Cubic YZnAl4 from first principles

YZnAl4 was derived from CaMgAl4 (F-43m) by replacing Ca by Y, then replacing Mg by Zn.

Method
VASP relaxed the cell in r2SCAN, with PBE PAW potentials (Al, Zn, Y_sv), a 450 eV cutoff, Gaussian smearing of 0.1 eV. A copy was also relaxed with the machine-learned potential SevenNet-0.

Computing times, on virtual CPUs of a shared Intel Xeon server
Method | k-points | One run
r2SCAN (VASP) | 8×8×8 | 3.2 min on 1 CPU
mBEEF (VASP) | 8×8×8 | 4.8 min on 1 CPU
HSE06 (VASP) | 6×6×6 | 5.5 min on 4 CPUs
SevenNet-0 | n/a | under 1 s on 1 CPU
One run is the wall time to compute the 6-atom cell from scratch, at fixed geometry with those k-points, plus any analysis of its bands, orbitals and charges, which differs between methods. HSE06 (VASP) takes its exact exchange from every second k-point along each axis.

A machine-learned potential finds that this structure, once disturbed, distorts and gains at least 10 meV per atom. The density of states is a broadened average over interpolated bands, and can be 20% or more from the value at the Fermi level itself.

Structure
The crystal is cubic (F-43m). Its primitive cell in POSCAR format:
YZnAl4
1.0
0 3.8457 3.8457
3.8457 0 3.8457
3.8457 3.8457 0
Zn Al Y
1 4 1
Direct
0.75 0.75 0.75
0.3751 0.8747 0.3751
0.3751 0.3751 0.8747
0.3751 0.3751 0.3751
0.8747 0.3751 0.3751
0 0 0

Properties
Property | r2SCAN | SevenNet-0
Formation energy (eV/atom) | −0.134 | −0.227
Volume per atom (Å³) | 18.96 | 19.11
Density of states at E_F (states/eV per atom) | 0.63 | n/a

It has no band gap in r2SCAN, and the states at the Fermi level are mainly Y d and Al p. It has none in HSE06 either.

Stability
At 0 K, SevenNet-0 finds it unstable against strain.